Relaxed structures: MgZnCd5Te7

Hydrostatic pressure was applied to MgZnCd5Te7. The atoms and the lattice relaxed at each pressure.

MgZnCd5Te7 (Cm), relaxed in HSE06:
{"group": "Cm", "cell": {"a": 32.785, "b": 4.588, "c": 6.483, "beta": 101.4}, "sites": [["Cd", "2a", 0.0019, 0, 0.0018], ["Cd", "2a", 0.0745, 0.5, 0.5763], ["Cd", "2a", 0.2118, 0.5, 0.7142], ["Cd", "2a", 0.2839, 0, 0.2832], ["Cd", "2a", 0.428, 0, 0.4266], ["Mg", "2a", 0.357, 0.5, 0.8541], ["Te", "2a", 0.001, 0.5, 0.745], ["Te", "2a", 0.0755, 0, 0.3188], ["Te", "2a", 0.1431, 0.5, 0.9215], ["Te", "2a", 0.2104, 0, 0.4539], ["Te", "2a", 0.2856, 0.5, 0.0285], ["Te", "2a", 0.3561, 0, 0.6088], ["Te", "2a", 0.4284, 0.5, 0.1712], ["Zn", "2a", 0.143, 0, 0.1461]]}

MgZnCd5Te7 (Cm), at 1 GPa, relaxed in HSE06:
{"group": "Cm", "cell": {"a": 32.531, "b": 4.552, "c": 6.432, "beta": 101.4}, "sites": [["Cd", "2a", 0.002, 0, 0.0022], ["Cd", "2a", 0.0745, 0.5, 0.5763], ["Cd", "2a", 0.2118, 0.5, 0.7142], ["Cd", "2a", 0.2838, 0, 0.2834], ["Cd", "2a", 0.4279, 0, 0.4268], ["Mg", "2a", 0.357, 0.5, 0.8542], ["Te", "2a", 0.001, 0.5, 0.7447], ["Te", "2a", 0.0756, 0, 0.3188], ["Te", "2a", 0.1431, 0.5, 0.9219], ["Te", "2a", 0.2103, 0, 0.4538], ["Te", "2a", 0.2857, 0.5, 0.0283], ["Te", "2a", 0.356, 0, 0.6092], ["Te", "2a", 0.4284, 0.5, 0.1709], ["Zn", "2a", 0.143, 0, 0.1453]]}

MgZnCd5Te7 (Cm), at 1 GPa, relaxed in PBEsol:
{"group": "Cm", "cell": {"a": 32.215, "b": 4.507, "c": 6.361, "beta": 101.38}, "sites": [["Cd", "2a", 0.0025, 0, 0.0029], ["Cd", "2a", 0.0747, 0.5, 0.5767], ["Cd", "2a", 0.2113, 0.5, 0.7138], ["Cd", "2a", 0.2833, 0, 0.2827], ["Cd", "2a", 0.4281, 0, 0.4272], ["Mg", "2a", 0.3571, 0.5, 0.8543], ["Te", "2a", 0.0012, 0.5, 0.745], ["Te", "2a", 0.0759, 0, 0.3196], ["Te", "2a", 0.143, 0.5, 0.9239], ["Te", "2a", 0.2099, 0, 0.4537], ["Te", "2a", 0.2851, 0.5, 0.0277], ["Te", "2a", 0.3558, 0, 0.6056], ["Te", "2a", 0.429, 0.5, 0.172], ["Zn", "2a", 0.143, 0, 0.1449]]}

MgZnCd5Te7 (Cm), at 1 GPa, relaxed in r2SCAN:
{"group": "Cm", "cell": {"a": 32.505, "b": 4.545, "c": 6.425, "beta": 101.4}, "sites": [["Cd", "2a", 0.0022, 0, 0.0026], ["Cd", "2a", 0.0748, 0.5, 0.577], ["Cd", "2a", 0.2115, 0.5, 0.7145], ["Cd", "2a", 0.2835, 0, 0.2831], ["Cd", "2a", 0.4279, 0, 0.4266], ["Mg", "2a", 0.357, 0.5, 0.8537], ["Te", "2a", 0.0011, 0.5, 0.7442], ["Te", "2a", 0.0759, 0, 0.3189], ["Te", "2a", 0.1431, 0.5, 0.9244], ["Te", "2a", 0.21, 0, 0.4533], ["Te", "2a", 0.2856, 0.5, 0.0275], ["Te", "2a", 0.3559, 0, 0.6082], ["Te", "2a", 0.4285, 0.5, 0.1702], ["Zn", "2a", 0.143, 0, 0.1459]]}

MgZnCd5Te7 (Cm), at 2 GPa, relaxed in HSE06:
{"group": "Cm", "cell": {"a": 32.305, "b": 4.519, "c": 6.385, "beta": 101.4}, "sites": [["Cd", "2a", 0.002, 0, 0.0025], ["Cd", "2a", 0.0746, 0.5, 0.5764], ["Cd", "2a", 0.2118, 0.5, 0.7143], ["Cd", "2a", 0.2838, 0, 0.2836], ["Cd", "2a", 0.4278, 0, 0.4268], ["Mg", "2a", 0.3571, 0.5, 0.8542], ["Te", "2a", 0.0009, 0.5, 0.7444], ["Te", "2a", 0.0756, 0, 0.3188], ["Te", "2a", 0.1431, 0.5, 0.9223], ["Te", "2a", 0.2103, 0, 0.4537], ["Te", "2a", 0.2858, 0.5, 0.0281], ["Te", "2a", 0.3559, 0, 0.6095], ["Te", "2a", 0.4284, 0.5, 0.1706], ["Zn", "2a", 0.143, 0, 0.1447]]}

MgZnCd5Te7 (Cm), at 2 GPa, relaxed in PBEsol:
{"group": "Cm", "cell": {"a": 31.997, "b": 4.476, "c": 6.315, "beta": 101.37}, "sites": [["Cd", "2a", 0.0026, 0, 0.0032], ["Cd", "2a", 0.0747, 0.5, 0.5768], ["Cd", "2a", 0.2113, 0.5, 0.714], ["Cd", "2a", 0.2832, 0, 0.2827], ["Cd", "2a", 0.4279, 0, 0.4272], ["Mg", "2a", 0.3572, 0.5, 0.8545], ["Te", "2a", 0.0011, 0.5, 0.7446], ["Te", "2a", 0.076, 0, 0.3197], ["Te", "2a", 0.143, 0.5, 0.9242], ["Te", "2a", 0.2099, 0, 0.4537], ["Te", "2a", 0.2853, 0.5, 0.0275], ["Te", "2a", 0.3557, 0, 0.606], ["Te", "2a", 0.429, 0.5, 0.1717], ["Zn", "2a", 0.143, 0, 0.1443]]}

MgZnCd5Te7 (Cm), at 2 GPa, relaxed in r2SCAN:
{"group": "Cm", "cell": {"a": 32.283, "b": 4.512, "c": 6.379, "beta": 101.4}, "sites": [["Cd", "2a", 0.0023, 0, 0.0029], ["Cd", "2a", 0.0749, 0.5, 0.5771], ["Cd", "2a", 0.2115, 0.5, 0.7147], ["Cd", "2a", 0.2834, 0, 0.2832], ["Cd", "2a", 0.4278, 0, 0.4267], ["Mg", "2a", 0.3571, 0.5, 0.8537], ["Te", "2a", 0.001, 0.5, 0.7438], ["Te", "2a", 0.0759, 0, 0.319], ["Te", "2a", 0.1431, 0.5, 0.9247], ["Te", "2a", 0.2099, 0, 0.4533], ["Te", "2a", 0.2857, 0.5, 0.0273], ["Te", "2a", 0.3558, 0, 0.6084], ["Te", "2a", 0.4285, 0.5, 0.1699], ["Zn", "2a", 0.143, 0, 0.1452]]}

MgZnCd5Te7 (Cm), at 3 GPa, relaxed in HSE06:
{"group": "Cm", "cell": {"a": 32.099, "b": 4.489, "c": 6.343, "beta": 101.39}, "sites": [["Cd", "2a", 0.0021, 0, 0.0028], ["Cd", "2a", 0.0746, 0.5, 0.5765], ["Cd", "2a", 0.2119, 0.5, 0.7145], ["Cd", "2a", 0.2837, 0, 0.2836], ["Cd", "2a", 0.4276, 0, 0.4269], ["Mg", "2a", 0.3571, 0.5, 0.8542], ["Te", "2a", 0.0009, 0.5, 0.7441], ["Te", "2a", 0.0757, 0, 0.3189], ["Te", "2a", 0.1432, 0.5, 0.9226], ["Te", "2a", 0.2102, 0, 0.4537], ["Te", "2a", 0.2859, 0.5, 0.028], ["Te", "2a", 0.3558, 0, 0.6097], ["Te", "2a", 0.4283, 0.5, 0.1704], ["Zn", "2a", 0.143, 0, 0.1442]]}

MgZnCd5Te7 (Cm), at 3 GPa, relaxed in PBEsol:
{"group": "Cm", "cell": {"a": 31.804, "b": 4.448, "c": 6.273, "beta": 101.36}, "sites": [["Cd", "2a", 0.0027, 0, 0.0034], ["Cd", "2a", 0.0747, 0.5, 0.577], ["Cd", "2a", 0.2114, 0.5, 0.7142], ["Cd", "2a", 0.2831, 0, 0.2826], ["Cd", "2a", 0.4277, 0, 0.4272], ["Mg", "2a", 0.3574, 0.5, 0.8546], ["Te", "2a", 0.001, 0.5, 0.7442], ["Te", "2a", 0.0761, 0, 0.3198], ["Te", "2a", 0.143, 0.5, 0.9245], ["Te", "2a", 0.2098, 0, 0.4537], ["Te", "2a", 0.2854, 0.5, 0.0272], ["Te", "2a", 0.3556, 0, 0.6063], ["Te", "2a", 0.4291, 0.5, 0.1714], ["Zn", "2a", 0.143, 0, 0.1438]]}

MgZnCd5Te7 (Cm), at 3 GPa, relaxed in r2SCAN:
{"group": "Cm", "cell": {"a": 32.084, "b": 4.483, "c": 6.338, "beta": 101.39}, "sites": [["Cd", "2a", 0.0024, 0, 0.0032], ["Cd", "2a", 0.0749, 0.5, 0.5773], ["Cd", "2a", 0.2116, 0.5, 0.7149], ["Cd", "2a", 0.2834, 0, 0.2832], ["Cd", "2a", 0.4276, 0, 0.4267], ["Mg", "2a", 0.3572, 0.5, 0.8537], ["Te", "2a", 0.001, 0.5, 0.7434], ["Te", "2a", 0.076, 0, 0.319], ["Te", "2a", 0.1432, 0.5, 0.925], ["Te", "2a", 0.2099, 0, 0.4533], ["Te", "2a", 0.2858, 0.5, 0.0272], ["Te", "2a", 0.3557, 0, 0.6086], ["Te", "2a", 0.4285, 0.5, 0.1697], ["Zn", "2a", 0.1429, 0, 0.1447]]}

MgZnCd5Te7 (Cm), at 4 GPa, relaxed in HSE06:
{"group": "Cm", "cell": {"a": 31.911, "b": 4.462, "c": 6.303, "beta": 101.39}, "sites": [["Cd", "2a", 0.0021, 0, 0.003], ["Cd", "2a", 0.0746, 0.5, 0.5767], ["Cd", "2a", 0.2119, 0.5, 0.7147], ["Cd", "2a", 0.2836, 0, 0.2836], ["Cd", "2a", 0.4275, 0, 0.4269], ["Mg", "2a", 0.3572, 0.5, 0.8542], ["Te", "2a", 0.0009, 0.5, 0.7437], ["Te", "2a", 0.0757, 0, 0.3189], ["Te", "2a", 0.1432, 0.5, 0.9229], ["Te", "2a", 0.2101, 0, 0.4537], ["Te", "2a", 0.286, 0.5, 0.0278], ["Te", "2a", 0.3557, 0, 0.61], ["Te", "2a", 0.4283, 0.5, 0.1702], ["Zn", "2a", 0.1429, 0, 0.1437]]}

MgZnCd5Te7 (Cm), at 4 GPa, relaxed in PBEsol:
{"group": "Cm", "cell": {"a": 31.627, "b": 4.422, "c": 6.234, "beta": 101.35}, "sites": [["Cd", "2a", 0.0028, 0, 0.0036], ["Cd", "2a", 0.0747, 0.5, 0.5773], ["Cd", "2a", 0.2115, 0.5, 0.7145], ["Cd", "2a", 0.2829, 0, 0.2823], ["Cd", "2a", 0.4275, 0, 0.4272], ["Mg", "2a", 0.3575, 0.5, 0.8547], ["Te", "2a", 0.0009, 0.5, 0.7437], ["Te", "2a", 0.0762, 0, 0.32], ["Te", "2a", 0.1431, 0.5, 0.9248], ["Te", "2a", 0.2097, 0, 0.4537], ["Te", "2a", 0.2856, 0.5, 0.0269], ["Te", "2a", 0.3554, 0, 0.6066], ["Te", "2a", 0.4291, 0.5, 0.1713], ["Zn", "2a", 0.143, 0, 0.1433]]}

MgZnCd5Te7 (Cm), at 4 GPa, relaxed in r2SCAN:
{"group": "Cm", "cell": {"a": 31.9, "b": 4.456, "c": 6.3, "beta": 101.39}, "sites": [["Cd", "2a", 0.0024, 0, 0.0034], ["Cd", "2a", 0.0749, 0.5, 0.5775], ["Cd", "2a", 0.2117, 0.5, 0.7152], ["Cd", "2a", 0.2832, 0, 0.2832], ["Cd", "2a", 0.4275, 0, 0.4267], ["Mg", "2a", 0.3573, 0.5, 0.8537], ["Te", "2a", 0.0009, 0.5, 0.743], ["Te", "2a", 0.076, 0, 0.3191], ["Te", "2a", 0.1432, 0.5, 0.9253], ["Te", "2a", 0.2098, 0, 0.4533], ["Te", "2a", 0.286, 0.5, 0.027], ["Te", "2a", 0.3556, 0, 0.6088], ["Te", "2a", 0.4285, 0.5, 0.1694], ["Zn", "2a", 0.1429, 0, 0.1442]]}
